Relaxed structures: Pd

Films of Pd with (111) faces were cut to different thicknesses. Each has the bulk's composition, and bare surfaces. The in-plane lattice was held at the bulk's, and all atoms relaxed.

The (111) surface of Pd (Fm-3m), 9.0 Å film, relaxed in PBE (CP2K):
4
Lattice="2.7973 0 0 -1.3987 2.4226 0 0 0 19.7194" pbc="T T F"
Pd 0 1.615 6.438
Pd 1.399 0.808 8.725
Pd 0 0 10.994
Pd 0 1.615 13.282

The (111) surface of Pd (Fm-3m), 13.4 Å film, relaxed in PBE (CP2K):
6
Lattice="2.7973 0 0 -1.3987 2.4226 0 0 0 24.199" pbc="T T F"
Pd 0 1.615 6.393
Pd 1.399 0.808 8.684
Pd 0 0 10.96
Pd 0 1.615 13.24
Pd 1.399 0.808 15.515
Pd 0 0 17.806
